Relaxed structures: PbTiO3

A uniaxial stress strained PbTiO3 along [001]. Positive strain is tensile. The atoms and the rest of the lattice relaxed, so that the only stress is the imposed one.

PbTiO3 (P4mm), -1.5% uniaxial strain along [001], relaxed in PBEsol (Quantum ESPRESSO) (doubtful):
{"group": "P4mm", "cell": {"a": 3.874, "c": 4.194}, "sites": [["O", "1b", 0.5, 0.5, 0.001], ["O", "2c", 0, 0.5, 0.4958], ["Pb", "1a", 0, 0, 0.1184], ["Ti", "1b", 0.5, 0.5, 0.5791]]}

PbTiO3 (P4mm), +1.5% uniaxial strain along [001], relaxed in PBEsol (Quantum ESPRESSO) (doubtful):
{"group": "P4mm", "cell": {"a": 3.85, "c": 4.321}, "sites": [["O", "1b", 0.5, 0.5, 0.9923], ["O", "2c", 0, 0.5, 0.4923], ["Pb", "1a", 0, 0, 0.1279], ["Ti", "1b", 0.5, 0.5, 0.5854]]}

PbTiO3 (P4mm), +3% uniaxial strain along [001], relaxed in PBEsol (Quantum ESPRESSO) (doubtful):
{"group": "P4mm", "cell": {"a": 3.838, "c": 4.385}, "sites": [["O", "1b", 0.5, 0.5, 0.9882], ["O", "2c", 0, 0.5, 0.4909], ["Pb", "1a", 0, 0, 0.1321], ["Ti", "1b", 0.5, 0.5, 0.5882]]}

PbTiO3 (P4mm), +3% uniaxial strain along [001], other dimensions held, relaxed in PBEsol (Quantum ESPRESSO) (doubtful):
{"group": "P4mm", "cell": {"a": 3.862, "c": 4.385}, "sites": [["O", "1b", 0.5, 0.5, 0.9864], ["O", "2c", 0, 0.5, 0.4907], ["Pb", "1a", 0, 0, 0.1352], ["Ti", "1b", 0.5, 0.5, 0.5872]]}
